Relaxed structures: SrMg2Rh

In SrMg2Rh, one Mg atom in 16 (site 1 of 2) was replaced by Ca, Zn or Cd. All runs used one cell of 32 atoms, in which the atoms and the lattice relaxed.

SrMg2Rh (R3m), relaxed in PBEsol (our DFT code):
{"group": "R3m", "cell": {"a": 4.577, "c": 16.63}, "sites": [["Mg", "3a", 0, 0, 0.1979], ["Mg", "3a", 0, 0, 0.47], ["Rh", "3a", 0, 0, 0.8114], ["Sr", "3a", 0, 0, 0.9999]]}

SrMg2Rh (R3m), relaxed in optPBE-vdW (VASP):
{"group": "R3m", "cell": {"a": 4.618, "c": 16.939}, "sites": [["Mg", "3a", 0, 0, 0.1981], ["Mg", "3a", 0, 0, 0.4696], ["Rh", "3a", 0, 0, 0.8113], ["Sr", "3a", 0, 0, 0.0002]]}

SrMg2Rh (R3m), relaxed in r2SCAN+SOC (our DFT code):
{"group": "R3m", "cell": {"a": 4.601, "c": 17.007}, "sites": [["Mg", "3a", 0, 0, 0.5287], ["Mg", "3a", 0, 0, 0.8045], ["Rh", "3a", 0, 0, 0.1871], ["Sr", "3a", 0, 0, 0.0005]]}

SrMg2Rh (R3m), relaxed in HSE06 (our DFT code):
{"group": "R3m", "cell": {"a": 4.596, "c": 17.079}, "sites": [["Mg", "3a", 0, 0, 0.1953], ["Mg", "3a", 0, 0, 0.4709], ["Rh", "3a", 0, 0, 0.8138], ["Sr", "3a", 0, 0, 0.9992]]}

Ca substituting for Mg (site 1 of 2) in SrMg2Rh (R3m), 1 in 16, relaxed in r2SCAN (our DFT code):
{"group": "R3m", "cell": {"a": 9.22, "c": 34.079}, "sites": [["Ca", "3a", 0, 0, 0.8917], ["Mg", "3a", 0, 0, 0.2586], ["Mg", "3a", 0, 0, 0.4036], ["Mg", "3a", 0, 0, 0.7771], ["Mg", "9b", 0.0039, 0.5019, 0.7591], ["Mg", "9b", 0.0236, 0.5118, 0.4016], ["Mg", "9b", 0.167, 0.334, 0.603], ["Mg", "9b", 0.1721, 0.3443, 0.2365], ["Rh", "3a", 0, 0, 0.0947], ["Rh", "3a", 0, 0, 0.5956], ["Rh", "9b", 0.0016, 0.5008, 0.0955], ["Rh", "9b", 0.1695, 0.3391, 0.9264], ["Sr", "3a", 0, 0, 0.0024], ["Sr", "3a", 0, 0, 0.4989], ["Sr", "9b", 0.0131, 0.5065, 0.0001], ["Sr", "9b", 0.1839, 0.3678, 0.8313]]}

Ca substituting for Mg (site 1 of 2) in SrMg2Rh (R3m), 1 in 16, relaxed in PBEsol (our DFT code):
{"group": "R3m", "cell": {"a": 9.169, "c": 33.362}, "sites": [["Ca", "3a", 0, 0, 0.1088], ["Mg", "3a", 0, 0, 0.2221], ["Mg", "3a", 0, 0, 0.5973], ["Mg", "3a", 0, 0, 0.7415], ["Mg", "9b", 0.0013, 0.5007, 0.7294], ["Mg", "9b", 0.0123, 0.5062, 0.0979], ["Mg", "9b", 0.1686, 0.3373, 0.574], ["Mg", "9b", 0.1792, 0.3584, 0.933], ["Rh", "3a", 0, 0, 0.4031], ["Rh", "3a", 0, 0, 0.9048], ["Rh", "9b", 0.0049, 0.5024, 0.4062], ["Rh", "9b", 0.1674, 0.3349, 0.2372], ["Sr", "3a", 0, 0, 0.5013], ["Sr", "3a", 0, 0, 0.9976], ["Sr", "9b", 0.0353, 0.5176, 0.5022], ["Sr", "9b", 0.1743, 0.3486, 0.3335]]}

Ca substituting for Mg (site 1 of 2) in SrMg2Rh (R3m), 1 in 16, relaxed in optPBE-vdW (VASP):
{"group": "R3m", "cell": {"a": 9.256, "c": 33.959}, "sites": [["Ca", "3a", 0, 0, 0.6087], ["Mg", "3a", 0, 0, 0.0976], ["Mg", "3a", 0, 0, 0.2414], ["Mg", "3a", 0, 0, 0.7212], ["Mg", "9b", 0.0009, 0.5004, 0.2292], ["Mg", "9b", 0.0122, 0.5061, 0.5981], ["Mg", "9b", 0.1687, 0.3375, 0.074], ["Mg", "9b", 0.1799, 0.3599, 0.4331], ["Rh", "3a", 0, 0, 0.4045], ["Rh", "3a", 0, 0, 0.9038], ["Rh", "9b", 0.0049, 0.5025, 0.906], ["Rh", "9b", 0.1673, 0.3346, 0.7372], ["Sr", "3a", 0, 0, 0.0016], ["Sr", "3a", 0, 0, 0.4974], ["Sr", "9b", 0.0354, 0.5177, 0.0023], ["Sr", "9b", 0.1745, 0.3491, 0.8336]]}

Ca substituting for Mg (site 1 of 2) in SrMg2Rh (R3m), 1 in 16, relaxed in r2SCAN+SOC (our DFT code):
{"group": "R3m", "cell": {"a": 9.221, "c": 34.078}, "sites": [["Ca", "3a", 0, 0, 0.1083], ["Mg", "3a", 0, 0, 0.2229], ["Mg", "3a", 0, 0, 0.5964], ["Mg", "3a", 0, 0, 0.7414], ["Mg", "9b", 0.0007, 0.5004, 0.7303], ["Mg", "9b", 0.0109, 0.5054, 0.0968], ["Mg", "9b", 0.1686, 0.3372, 0.5742], ["Mg", "9b", 0.1784, 0.3569, 0.9317], ["Rh", "3a", 0, 0, 0.4044], ["Rh", "3a", 0, 0, 0.9053], ["Rh", "9b", 0.0057, 0.5029, 0.4069], ["Rh", "9b", 0.1675, 0.3349, 0.2378], ["Sr", "3a", 0, 0, 0.501], ["Sr", "3a", 0, 0, 0.9976], ["Sr", "9b", 0.0345, 0.5173, 0.5021], ["Sr", "9b", 0.1732, 0.3464, 0.3332]]}

Ca substituting for Mg (site 1 of 2) in SrMg2Rh (R3m), 1 in 16, relaxed in HSE06 (our DFT code):
{"group": "R3m", "cell": {"a": 9.219, "c": 34.225}, "sites": [["Ca", "3a", 0, 0, 0.892], ["Mg", "3a", 0, 0, 0.2589], ["Mg", "3a", 0, 0, 0.4037], ["Mg", "3a", 0, 0, 0.7772], ["Mg", "9b", 0.0044, 0.5022, 0.7593], ["Mg", "9b", 0.0248, 0.5124, 0.4017], ["Mg", "9b", 0.1671, 0.3343, 0.603], ["Mg", "9b", 0.1722, 0.3443, 0.2366], ["Rh", "3a", 0, 0, 0.0947], ["Rh", "3a", 0, 0, 0.5952], ["Rh", "9b", 0.0019, 0.501, 0.0949], ["Rh", "9b", 0.1699, 0.3398, 0.9262], ["Sr", "3a", 0, 0, 0.0027], ["Sr", "3a", 0, 0, 0.4992], ["Sr", "9b", 0.0133, 0.5066, 0.0002], ["Sr", "9b", 0.1843, 0.3685, 0.8314]]}

Zn substituting for Mg (site 1 of 2) in SrMg2Rh (R3m), 1 in 16, relaxed in r2SCAN (our DFT code):
{"group": "R3m", "cell": {"a": 9.175, "c": 33.747}, "sites": [["Mg", "3a", 0, 0, 0.2582], ["Mg", "3a", 0, 0, 0.7691], ["Mg", "3a", 0, 0, 0.9017], ["Mg", "9b", 0.0095, 0.5047, 0.4016], ["Mg", "9b", 0.1673, 0.3346, 0.6007], ["Mg", "9b", 0.1684, 0.3368, 0.0932], ["Mg", "9b", 0.1707, 0.3413, 0.2362], ["Rh", "3a", 0, 0, 0.0923], ["Rh", "3a", 0, 0, 0.5938], ["Rh", "9b", 0.0036, 0.5018, 0.0941], ["Rh", "9b", 0.1675, 0.3349, 0.9272], ["Sr", "3a", 0, 0, 0.0013], ["Sr", "3a", 0, 0, 0.4986], ["Sr", "9b", 0.0209, 0.5105, 0.0014], ["Sr", "9b", 0.1706, 0.3411, 0.8331], ["Zn", "3a", 0, 0, 0.4058]]}

Zn substituting for Mg (site 1 of 2) in SrMg2Rh (R3m), 1 in 16, relaxed in PBEsol (our DFT code):
{"group": "R3m", "cell": {"a": 9.127, "c": 32.996}, "sites": [["Mg", "3a", 0, 0, 0.2715], ["Mg", "3a", 0, 0, 0.4001], ["Mg", "3a", 0, 0, 0.7572], ["Mg", "9b", 0.0136, 0.5068, 0.8999], ["Mg", "9b", 0.1674, 0.3348, 0.1022], ["Mg", "9b", 0.1677, 0.3354, 0.5931], ["Mg", "9b", 0.1718, 0.3435, 0.7352], ["Rh", "3a", 0, 0, 0.0951], ["Rh", "3a", 0, 0, 0.5931], ["Rh", "9b", 0.0038, 0.5019, 0.595], ["Rh", "9b", 0.1676, 0.3352, 0.4279], ["Sr", "3a", 0, 0, 0.5013], ["Sr", "3a", 0, 0, 0.9984], ["Sr", "9b", 0.026, 0.513, 0.5011], ["Sr", "9b", 0.1721, 0.3443, 0.3328], ["Zn", "3a", 0, 0, 0.9054]]}

Zn substituting for Mg (site 1 of 2) in SrMg2Rh (R3m), 1 in 16, relaxed in optPBE-vdW (VASP):
{"group": "R3m", "cell": {"a": 9.213, "c": 33.604}, "sites": [["Mg", "3a", 0, 0, 0.2417], ["Mg", "3a", 0, 0, 0.5997], ["Mg", "3a", 0, 0, 0.729], ["Mg", "9b", 0.0012, 0.5006, 0.2314], ["Mg", "9b", 0.0029, 0.5015, 0.7397], ["Mg", "9b", 0.0094, 0.5047, 0.5984], ["Mg", "9b", 0.1726, 0.3451, 0.4333], ["Rh", "3a", 0, 0, 0.4064], ["Rh", "3a", 0, 0, 0.9054], ["Rh", "9b", 0.0014, 0.5007, 0.9054], ["Rh", "9b", 0.1671, 0.3342, 0.7378], ["Sr", "3a", 0, 0, 0.0022], ["Sr", "3a", 0, 0, 0.4987], ["Sr", "9b", 0.0099, 0.505, 0.0006], ["Sr", "9b", 0.1779, 0.3558, 0.8324], ["Zn", "3a", 0, 0, 0.0967]]}

Zn substituting for Mg (site 1 of 2) in SrMg2Rh (R3m), 1 in 16, relaxed in r2SCAN+SOC (our DFT code):
{"group": "R3m", "cell": {"a": 9.176, "c": 33.747}, "sites": [["Mg", "3a", 0, 0, 0.2418], ["Mg", "3a", 0, 0, 0.5983], ["Mg", "3a", 0, 0, 0.7309], ["Mg", "9b", 0.0013, 0.5006, 0.2327], ["Mg", "9b", 0.0034, 0.5017, 0.7401], ["Mg", "9b", 0.008, 0.504, 0.5971], ["Mg", "9b", 0.1714, 0.3429, 0.4318], ["Rh", "3a", 0, 0, 0.4077], ["Rh", "3a", 0, 0, 0.9062], ["Rh", "9b", 0.0016, 0.5008, 0.9061], ["Rh", "9b", 0.1685, 0.337, 0.7392], ["Sr", "3a", 0, 0, 0.0014], ["Sr", "3a", 0, 0, 0.4987], ["Sr", "9b", 0.0078, 0.5039, 0.0002], ["Sr", "9b", 0.1771, 0.3543, 0.8319], ["Zn", "3a", 0, 0, 0.0942]]}

Zn substituting for Mg (site 1 of 2) in SrMg2Rh (R3m), 1 in 16, relaxed in HSE06 (our DFT code):
{"group": "R3m", "cell": {"a": 9.172, "c": 33.923}, "sites": [["Mg", "3a", 0, 0, 0.2688], ["Mg", "3a", 0, 0, 0.4017], ["Mg", "3a", 0, 0, 0.7594], ["Mg", "9b", 0.0088, 0.5044, 0.9017], ["Mg", "9b", 0.1673, 0.3346, 0.1004], ["Mg", "9b", 0.1681, 0.3361, 0.5939], ["Mg", "9b", 0.1703, 0.3405, 0.7362], ["Rh", "3a", 0, 0, 0.0934], ["Rh", "3a", 0, 0, 0.5921], ["Rh", "9b", 0.0028, 0.5014, 0.5938], ["Rh", "9b", 0.1673, 0.3347, 0.4266], ["Sr", "3a", 0, 0, 0.5013], ["Sr", "3a", 0, 0, 0.9989], ["Sr", "9b", 0.0181, 0.509, 0.5014], ["Sr", "9b", 0.1703, 0.3405, 0.3334], ["Zn", "3a", 0, 0, 0.9054]]}

Cd substituting for Mg (site 1 of 2) in SrMg2Rh (R3m), 1 in 16, relaxed in r2SCAN (our DFT code):
{"group": "R3m", "cell": {"a": 9.205, "c": 33.865}, "sites": [["Cd", "3a", 0, 0, 0.9004], ["Mg", "3a", 0, 0, 0.2676], ["Mg", "3a", 0, 0, 0.4022], ["Mg", "3a", 0, 0, 0.761], ["Mg", "9b", 0.0059, 0.5029, 0.9023], ["Mg", "9b", 0.167, 0.334, 0.0991], ["Mg", "9b", 0.1675, 0.335, 0.5953], ["Mg", "9b", 0.169, 0.3379, 0.7359], ["Rh", "3a", 0, 0, 0.0933], ["Rh", "3a", 0, 0, 0.5926], ["Rh", "9b", 0.167, 0.334, 0.4264], ["Rh", "9b", 0.1688, 0.3375, 0.9288], ["Sr", "3a", 0, 0, 0.5011], ["Sr", "3a", 0, 0, 0.999], ["Sr", "9b", 0.01, 0.505, 0.501], ["Sr", "9b", 0.1684, 0.3369, 0.3333]]}

Cd substituting for Mg (site 1 of 2) in SrMg2Rh (R3m), 1 in 16, relaxed in PBEsol (our DFT code):
{"group": "R3m", "cell": {"a": 9.158, "c": 33.119}, "sites": [["Cd", "3a", 0, 0, 0.0999], ["Mg", "3a", 0, 0, 0.2393], ["Mg", "3a", 0, 0, 0.5992], ["Mg", "3a", 0, 0, 0.7307], ["Mg", "9b", 0.0009, 0.5005, 0.2332], ["Mg", "9b", 0.0011, 0.5006, 0.7378], ["Mg", "9b", 0.0059, 0.5029, 0.5986], ["Mg", "9b", 0.1706, 0.3413, 0.4325], ["Rh", "3a", 0, 0, 0.4067], ["Rh", "3a", 0, 0, 0.9057], ["Rh", "9b", 0.0008, 0.5004, 0.9061], ["Rh", "9b", 0.0036, 0.5018, 0.4038], ["Sr", "3a", 0, 0, 0.0012], ["Sr", "3a", 0, 0, 0.4991], ["Sr", "9b", 0.0055, 0.5028, 0.0003], ["Sr", "9b", 0.1731, 0.3461, 0.8327]]}

Cd substituting for Mg (site 1 of 2) in SrMg2Rh (R3m), 1 in 16, relaxed in optPBE-vdW (VASP):
{"group": "R3m", "cell": {"a": 9.243, "c": 33.734}, "sites": [["Cd", "3a", 0, 0, 0.8978], ["Mg", "3a", 0, 0, 0.2687], ["Mg", "3a", 0, 0, 0.4009], ["Mg", "3a", 0, 0, 0.7622], ["Mg", "9b", 0.0061, 0.503, 0.901], ["Mg", "9b", 0.167, 0.334, 0.0999], ["Mg", "9b", 0.1677, 0.3354, 0.5961], ["Mg", "9b", 0.1689, 0.3379, 0.7345], ["Rh", "3a", 0, 0, 0.094], ["Rh", "3a", 0, 0, 0.5938], ["Rh", "9b", 0.1669, 0.3338, 0.4272], ["Rh", "9b", 0.1695, 0.3389, 0.93], ["Sr", "3a", 0, 0, 0.5008], ["Sr", "3a", 0, 0, 0.9983], ["Sr", "9b", 0.0079, 0.5039, 0.5005], ["Sr", "9b", 0.1689, 0.3378, 0.333]]}

Cd substituting for Mg (site 1 of 2) in SrMg2Rh (R3m), 1 in 16, relaxed in r2SCAN+SOC (our DFT code):
{"group": "R3m", "cell": {"a": 9.206, "c": 33.864}, "sites": [["Cd", "3a", 0, 0, 0.0996], ["Mg", "3a", 0, 0, 0.2391], ["Mg", "3a", 0, 0, 0.5978], ["Mg", "3a", 0, 0, 0.7324], ["Mg", "9b", 0.0007, 0.5003, 0.2342], ["Mg", "9b", 0.0017, 0.5008, 0.738], ["Mg", "9b", 0.0046, 0.5023, 0.5975], ["Mg", "9b", 0.1696, 0.3392, 0.4311], ["Rh", "3a", 0, 0, 0.4074], ["Rh", "3a", 0, 0, 0.9066], ["Rh", "9b", 0.0006, 0.5003, 0.9069], ["Rh", "9b", 0.0041, 0.5021, 0.4046], ["Sr", "3a", 0, 0, 0.001], ["Sr", "3a", 0, 0, 0.4989], ["Sr", "9b", 0.0036, 0.5018, 0.0001], ["Sr", "9b", 0.1718, 0.3435, 0.8324]]}

Cd substituting for Mg (site 1 of 2) in SrMg2Rh (R3m), 1 in 16, relaxed in HSE06 (our DFT code):
{"group": "R3m", "cell": {"a": 9.201, "c": 34.027}, "sites": [["Cd", "3a", 0, 0, 0.9001], ["Mg", "3a", 0, 0, 0.2673], ["Mg", "3a", 0, 0, 0.4023], ["Mg", "3a", 0, 0, 0.7623], ["Mg", "9b", 0.005, 0.5025, 0.9024], ["Mg", "9b", 0.167, 0.3339, 0.0988], ["Mg", "9b", 0.1675, 0.3351, 0.5958], ["Mg", "9b", 0.1684, 0.3367, 0.7359], ["Rh", "3a", 0, 0, 0.093], ["Rh", "3a", 0, 0, 0.5923], ["Rh", "9b", 0.1669, 0.3337, 0.4259], ["Rh", "9b", 0.1691, 0.3382, 0.9284], ["Sr", "3a", 0, 0, 0.5012], ["Sr", "3a", 0, 0, 0.9992], ["Sr", "9b", 0.0069, 0.5035, 0.501], ["Sr", "9b", 0.1681, 0.3363, 0.3335]]}
